Relaxed structures: Pt5NiZn4

In Pt5NiZn4, every Zn atom was replaced by Ag or Au. Each began in the structure of Pt5NiZn4, and the atoms and the lattice relaxed within its symmetry.

Pt5NiZn4 (P4/mmm), spin-polarized, relaxed in WC (GPAW):
{"group": "P4/mmm", "cell": {"a": 2.814, "c": 17.485}, "sites": [["Ni", "1a", 0, 0, 0], ["Pt", "1d", 0.5, 0.5, 0.5], ["Pt", "2h", 0.5, 0.5, 0.0962], ["Pt", "2h", 0.5, 0.5, 0.2983], ["Zn", "2g", 0, 0, 0.1965], ["Zn", "2g", 0, 0, 0.399]]}

Pt5NiZn4 (P4/mmm), spin-polarized, relaxed in BEEF-vdW (VASP):
{"group": "P4/mmm", "cell": {"a": 2.881, "c": 17.66}, "sites": [["Ni", "1a", 0, 0, 0], ["Pt", "1d", 0.5, 0.5, 0.5], ["Pt", "2h", 0.5, 0.5, 0.0958], ["Pt", "2h", 0.5, 0.5, 0.2979], ["Zn", "2g", 0, 0, 0.196], ["Zn", "2g", 0, 0, 0.3988]]}

Pt5NiZn4 (P4/mmm), spin-polarized, relaxed in SCAN (VASP):
{"group": "P4/mmm", "cell": {"a": 2.773, "c": 17.668}, "sites": [["Ni", "1a", 0, 0, 0], ["Pt", "1d", 0.5, 0.5, 0.5], ["Pt", "2h", 0.5, 0.5, 0.0963], ["Pt", "2h", 0.5, 0.5, 0.2988], ["Zn", "2g", 0, 0, 0.1974], ["Zn", "2g", 0, 0, 0.3991]]}

Pt5NiAg4 (P4/mmm), spin-polarized, relaxed in WC (GPAW):
{"group": "P4/mmm", "cell": {"a": 2.755, "c": 20.115}, "sites": [["Ag", "2g", 0, 0, 0.1893], ["Ag", "2g", 0, 0, 0.3964], ["Ni", "1a", 0, 0, 0], ["Pt", "1d", 0.5, 0.5, 0.5], ["Pt", "2h", 0.5, 0.5, 0.0842], ["Pt", "2h", 0.5, 0.5, 0.2928]]}

Pt5NiAg4 (P4/mmm), spin-polarized, relaxed in BEEF-vdW (VASP):
{"group": "P4/mmm", "cell": {"a": 2.816, "c": 20.655}, "sites": [["Ag", "2g", 0, 0, 0.1882], ["Ag", "2g", 0, 0, 0.3961], ["Ni", "1a", 0, 0, 0], ["Pt", "1d", 0.5, 0.5, 0.5], ["Pt", "2h", 0.5, 0.5, 0.0827], ["Pt", "2h", 0.5, 0.5, 0.292]]}

Pt5NiAg4 (P4/mmm), spin-polarized, relaxed in SCAN (VASP):
{"group": "P4/mmm", "cell": {"a": 2.732, "c": 20.334}, "sites": [["Ag", "2g", 0, 0, 0.1885], ["Ag", "2g", 0, 0, 0.3961], ["Ni", "1a", 0, 0, 0], ["Pt", "1d", 0.5, 0.5, 0.5], ["Pt", "2h", 0.5, 0.5, 0.0829], ["Pt", "2h", 0.5, 0.5, 0.292]]}

Pt5NiAu4 (P4/mmm), spin-polarized, relaxed in BEEF-vdW (VASP):
{"group": "P4/mmm", "cell": {"a": 2.844, "c": 20.357}, "sites": [["Au", "2g", 0, 0, 0.1884], ["Au", "2g", 0, 0, 0.3962], ["Ni", "1a", 0, 0, 0], ["Pt", "1d", 0.5, 0.5, 0.5], ["Pt", "2h", 0.5, 0.5, 0.0826], ["Pt", "2h", 0.5, 0.5, 0.2922]]}

Pt5NiAg4 (P4/mmm), held on the lattice of Pt5NiZn4, spin-polarized, relaxed in PBEsol (VASP):
{"group": "P4/mmm", "cell": {"a": 2.802, "c": 17.522}, "sites": [["Ag", "2g", 0, 0, 0.1898], ["Ag", "2g", 0, 0, 0.3967], ["Ni", "1a", 0, 0, 0], ["Pt", "1d", 0.5, 0.5, 0.5], ["Pt", "2h", 0.5, 0.5, 0.085], ["Pt", "2h", 0.5, 0.5, 0.2932]]}

Pt5NiAg4 (P4/mmm), held on the lattice of Pt5NiZn4, spin-polarized, relaxed in BEEF-vdW (VASP):
{"group": "P4/mmm", "cell": {"a": 2.881, "c": 17.661}, "sites": [["Ag", "2g", 0, 0, 0.1892], ["Ag", "2g", 0, 0, 0.3964], ["Ni", "1a", 0, 0, 0], ["Pt", "1d", 0.5, 0.5, 0.5], ["Pt", "2h", 0.5, 0.5, 0.084], ["Pt", "2h", 0.5, 0.5, 0.2927]]}
